Relaxed structures: MnAl

In MnAl, one Mn atom in 16 was replaced by Zr or Hf. All runs used one cell of 32 atoms, in which the atoms and the lattice relaxed.

Zr substituting for Mn in MnAl (Pm-3m), 1 in 16, spin-polarized, relaxed in r2SCAN:
{"group": "Fm-3m", "cell": {"a": 12.261}, "sites": [["Al", "32f", 0.1248, 0.1248, 0.3752], ["Al", "32f", 0.13, 0.13, 0.13], ["Mn", "4b", 0, 0, 0.5], ["Mn", "8c", 0.25, 0.25, 0.25], ["Mn", "24d", 0, 0.25, 0.25], ["Mn", "24e", 0, 0, 0.25], ["Zr", "4a", 0, 0, 0]]}

Zr substituting for Mn in MnAl (Pm-3m), 1 in 16, spin-polarized, relaxed in PBEsol:
{"group": "Fm-3m", "cell": {"a": 11.782}, "sites": [["Al", "32f", 0.127, 0.127, 0.373], ["Al", "32f", 0.1341, 0.1341, 0.1341], ["Mn", "4b", 0, 0, 0.5], ["Mn", "8c", 0.25, 0.25, 0.25], ["Mn", "24d", 0, 0.25, 0.25], ["Mn", "24e", 0, 0, 0.2484], ["Zr", "4a", 0, 0, 0]]}

Hf substituting for Mn in MnAl (Pm-3m), 1 in 16, spin-polarized, relaxed in r2SCAN:
{"group": "Fm-3m", "cell": {"a": 12.244}, "sites": [["Al", "32f", 0.1248, 0.1248, 0.3752], ["Al", "32f", 0.1297, 0.1297, 0.1297], ["Hf", "4a", 0, 0, 0], ["Mn", "4b", 0, 0, 0.5], ["Mn", "8c", 0.25, 0.25, 0.25], ["Mn", "24d", 0, 0.25, 0.25], ["Mn", "24e", 0, 0, 0.2491]]}

Hf substituting for Mn in MnAl (Pm-3m), 1 in 16, spin-polarized, relaxed in PBEsol:
{"group": "Fm-3m", "cell": {"a": 11.77}, "sites": [["Al", "32f", 0.1267, 0.1267, 0.3733], ["Al", "32f", 0.1337, 0.1337, 0.1337], ["Hf", "4a", 0, 0, 0], ["Mn", "4b", 0, 0, 0.5], ["Mn", "8c", 0.25, 0.25, 0.25], ["Mn", "24d", 0, 0.25, 0.25], ["Mn", "24e", 0, 0, 0.2474]]}
